Fe3Co3Cd2C2 (P4mm)

Fe3Co3Cd2C2 was built from Fe3Co3Zn2C2 (P4mm; itself made from Co3AlC by substitution) by replacing Zn by Cd.

Method
We optimised the atoms and lattice with plane-wave PBEsol in VASP, keeping the symmetry. We then ran r2SCAN (VASP) on the result. For comparison we relaxed it with the machine-learned potential PET-OMat-S.

Computing times, on virtual CPUs of a shared server
Method | k-points | One run
PBEsol (VASP) | 8×8×4 | 2.6 min on 6 CPUs
r2SCAN (VASP) | 8×8×4 | 6.3 min on 8 CPUs
PET-OMat-S | n/a | under 1 s on 1 CPU
One run is the wall time to compute the 10-atom cell from scratch, at fixed geometry with those k-points, plus any analysis of its bands, orbitals and charges, which differs between methods.

The density of states is a broadened average over interpolated bands, and can be 20% or more from the value at the Fermi level itself. The formation energy's elemental references include diamond-cubic C. The spins were started parallel, and another order may lie lower.

Structure
data_Fe3Co3Cd2C2
_symmetry_space_group_name_H-M 'P4mm'
_symmetry_Int_Tables_number 99
_cell_length_a 3.801
_cell_length_b 3.801
_cell_length_c 7.607
_cell_angle_alpha 90
_cell_angle_beta 90
_cell_angle_gamma 90
loop_
_atom_site_label
_atom_site_fract_x
_atom_site_fract_y
_atom_site_fract_z
C1 0.5 0.5 0.2491
C2 0.5 0.5 0.7508
Fe1 0.5 0.5 0.4996
Fe2 0 0.5 0.7497
Co1 0.5 0.5 0.0004
Co2 0 0.5 0.25
Cd1 0 0 0.0045
Cd2 0 0 0.4962

Stability
At 0 K, PET-OMat-S finds no imaginary vibration in a supercell of 40 atoms. In PBEsol it is unstable against its elements.

Properties
Formation energy (eV/atom): PBEsol gives 0.077, PET-OMat-S gives 0.112
Spin moment per atom (μB): PBEsol gives 0.53, r2SCAN gives 1.05
Volume per atom (Å³): PBEsol gives 10.99, PET-OMat-S gives 11.44
Bulk modulus (GPa): PET-OMat-S gives 175
Density of states at E_F (states/eV per atom): PBEsol gives 0.85, r2SCAN gives 0.70

It has no band gap in PBEsol, and the states at the Fermi level are mainly Co d and Fe d.